Magnetic moments of Ca4GdB3O10 (Cm)

The starting structure is Materials Project mp-6943.

VASP relaxed the atoms and the lattice in PBE+U, with PBE PAW potentials (B, O, Ca_pv, Gd), a 520 eV cutoff, Gaussian smearing of 0.05 eV, U = 6 eV on Gd f and 3×3×7 k-points along the computed cell's own vectors. The spins are collinear and spin–orbit coupling is left out, so no moment has an orbital part. An atom's moment is the part within a sphere round it, so the atoms' moments needn't add up to the cell's.

Computing times, on virtual CPUs of a shared Intel Xeon server
Method | k-points | Work | Runs | Total CPU time
PBE+U (VASP) | 3×3×7 | 1 cell of 18 atoms, relaxed | 2 | 65 min
A total includes any relaxation, mostly from another method's geometry, and further runs for band edges, spin states, other properties or references, whose cells and meshes can differ.

The PBE+U formation energy is against the pure elements, each relaxed by the same method. It includes the fitted corrections of Wang et al. (2021) that the Materials Project uses: −0.687 eV for each O. In a test on known compounds, such values lay typically 0.05 eV per atom from measured enthalpies, and over 0.18 in one case of ten. It doesn't show whether the crystal is stable against other compounds.

Net spin moment of the 18-atom cell: PBE+U gives 7.00 μB
Formation energy: PBE+U gives −3.387 eV/atom
Volume: PBE+U gives 12.84 Å³ per atom

In PBE+U the state given has parallel spins, and a gap at the computed k-points. Its spins started with sizes of 7 μB on Gd. The crystal was relaxed from a start with parallel spins. No other order was tried, so the true one is left open. The relaxation kept the symmetry of the atoms and their starting spins. Any distortions of under 0.02 Å were then averaged out.

The crystal is monoclinic (Cm). Its 18-atom cell in extended XYZ format, in Å:
18
Lattice="4.0726 -8.0794 -0.0003 4.0726 8.0794 -0.0003 -0.6996 0 3.5125" pbc="T T T"
B 3.6 -4.927 0.282
B 3.6 4.927 0.282
B 2.569 0 2.462
O 1.215 0 2.132
O 3.611 -3.716 0.951
O 6.441 0 1.48
O 3.235 1.205 2.627
O 3.235 -1.205 2.627
O 5.832 -2.785 3.099
O 5.832 2.785 3.099
O 4.722 5.764 0.29
O 4.722 -5.764 0.29
O 3.611 3.716 0.951
Ca 1.69 2.936 2.313
Ca 1.69 -2.936 2.313
Ca 4.996 -1.824 1.149
Ca 4.996 1.824 1.149
Gd 0.005 0 0.007

Spin moments in μB, in the same order of atoms:
PBE+U: 0.00 0.00 0.00 −0.01 0.00 −0.02 0.00 0.00 0.00 0.00 −0.01 −0.01 0.00 0.00 0.00 0.00 0.00 6.84